Relaxed structures: Hf2TaGe2

In Hf2TaGe2, every Ta atom was replaced by Ti, V, Zr or Nb. Each began in the structure of Hf2TaGe2, and the atoms and the lattice relaxed within its symmetry.

Hf2TaGe2 (P4/mbm), relaxed in PBEsol (our DFT code):
{"group": "P4/mbm", "cell": {"a": 6.885, "c": 3.697}, "sites": [["Ge", "4h", 0.1305, 0.3695, 0.5], ["Hf", "4g", 0.1727, 0.6727, 0], ["Ta", "2b", 0, 0, 0.5]]}

Hf2TaGe2 (P4/mbm), relaxed in BEEF-vdW (VASP):
{"group": "P4/mbm", "cell": {"a": 6.957, "c": 3.744}, "sites": [["Ge", "4h", 0.1307, 0.3693, 0.5], ["Hf", "4g", 0.1726, 0.6726, 0], ["Ta", "2b", 0, 0, 0.5]]}

Hf2TaGe2 (P4/mbm), relaxed in TPSS (VASP):
{"group": "P4/mbm", "cell": {"a": 6.93, "c": 3.71}, "sites": [["Ge", "4h", 0.1308, 0.3692, 0.5], ["Hf", "4g", 0.1724, 0.6724, 0], ["Ta", "2b", 0, 0, 0.5]]}

Hf2TaGe2 (P4/mbm), relaxed in HSE06 (our DFT code):
{"group": "P4/mbm", "cell": {"a": 6.915, "c": 3.741}, "sites": [["Ge", "4h", 0.1305, 0.3695, 0.5], ["Hf", "4g", 0.1729, 0.6729, 0], ["Ta", "2b", 0, 0, 0.5]]}

Hf2TiGe2 (P4/mbm), relaxed in BEEF-vdW (VASP):
{"group": "P4/mbm", "cell": {"a": 6.937, "c": 3.768}, "sites": [["Ge", "4h", 0.1327, 0.3673, 0.5], ["Hf", "4g", 0.1711, 0.6711, 0], ["Ti", "2b", 0, 0, 0.5]]}

Hf2VGe2 (P4/mbm), relaxed in PBEsol (our DFT code):
{"group": "P4/mbm", "cell": {"a": 6.672, "c": 3.783}, "sites": [["Ge", "4h", 0.1338, 0.3662, 0.5], ["Hf", "4g", 0.1728, 0.6728, 0], ["V", "2b", 0, 0, 0.5]]}

Hf2VGe2 (P4/mbm), relaxed in BEEF-vdW (VASP):
{"group": "P4/mbm", "cell": {"a": 6.743, "c": 3.83}, "sites": [["Ge", "4h", 0.1337, 0.3663, 0.5], ["Hf", "4g", 0.173, 0.673, 0], ["V", "2b", 0, 0, 0.5]]}

Hf2VGe2 (P4/mbm), relaxed in HSE06 (our DFT code):
{"group": "P4/mbm", "cell": {"a": 6.701, "c": 3.818}, "sites": [["Ge", "4h", 0.1327, 0.3673, 0.5], ["Hf", "4g", 0.1744, 0.6744, 0], ["V", "2b", 0, 0, 0.5]]}

Hf2ZrGe2 (P4/mbm), relaxed in r2SCAN (our DFT code):
{"group": "P4/mbm", "cell": {"a": 7.165, "c": 3.7}, "sites": [["Ge", "4h", 0.1294, 0.3706, 0.5], ["Hf", "4g", 0.1707, 0.6707, 0], ["Zr", "2b", 0, 0, 0.5]]}

Hf2ZrGe2 (P4/mbm), relaxed in PBEsol (our DFT code):
{"group": "P4/mbm", "cell": {"a": 7.121, "c": 3.653}, "sites": [["Ge", "4h", 0.1292, 0.3708, 0.5], ["Hf", "4g", 0.1712, 0.6712, 0], ["Zr", "2b", 0, 0, 0.5]]}

Hf2ZrGe2 (P4/mbm), relaxed in BEEF-vdW (VASP):
{"group": "P4/mbm", "cell": {"a": 7.201, "c": 3.702}, "sites": [["Ge", "4h", 0.1297, 0.3703, 0.5], ["Hf", "4g", 0.1707, 0.6707, 0], ["Zr", "2b", 0, 0, 0.5]]}

Hf2ZrGe2 (P4/mbm), relaxed in HSE06 (our DFT code):
{"group": "P4/mbm", "cell": {"a": 7.153, "c": 3.721}, "sites": [["Ge", "4h", 0.1295, 0.3705, 0.5], ["Hf", "4g", 0.1708, 0.6708, 0], ["Zr", "2b", 0, 0, 0.5]]}

Hf2NbGe2 (P4/mbm), relaxed in PBEsol (our DFT code):
{"group": "P4/mbm", "cell": {"a": 6.893, "c": 3.709}, "sites": [["Ge", "4h", 0.1299, 0.3701, 0.5], ["Hf", "4g", 0.1733, 0.6733, 0], ["Nb", "2b", 0, 0, 0.5]]}

Hf2NbGe2 (P4/mbm), relaxed in BEEF-vdW (VASP):
{"group": "P4/mbm", "cell": {"a": 6.966, "c": 3.755}, "sites": [["Ge", "4h", 0.13, 0.37, 0.5], ["Hf", "4g", 0.1732, 0.6732, 0], ["Nb", "2b", 0, 0, 0.5]]}

Hf2NbGe2 (P4/mbm), relaxed in TPSS (VASP):
{"group": "P4/mbm", "cell": {"a": 6.946, "c": 3.723}, "sites": [["Ge", "4h", 0.13, 0.37, 0.5], ["Hf", "4g", 0.173, 0.673, 0], ["Nb", "2b", 0, 0, 0.5]]}

Hf2NbGe2 (P4/mbm), relaxed in HSE06 (our DFT code):
{"group": "P4/mbm", "cell": {"a": 6.921, "c": 3.756}, "sites": [["Ge", "4h", 0.1298, 0.3702, 0.5], ["Hf", "4g", 0.1736, 0.6736, 0], ["Nb", "2b", 0, 0, 0.5]]}
